Relaxed structures: TaCo3

In TaCo3, every Ta atom was replaced by Ti, Nb, Mo or W. Each began in the structure of TaCo3, and the atoms and the lattice relaxed within its symmetry.

MoCo3 (Pm-3m), held on the lattice of TaCo3, spin-polarized, relaxed in PBEsol (VASP):
{"group": "Pm-3m", "cell": {"a": 3.587}, "sites": [["Co", "3c", 0, 0.5, 0.5], ["Mo", "1a", 0, 0, 0]]}
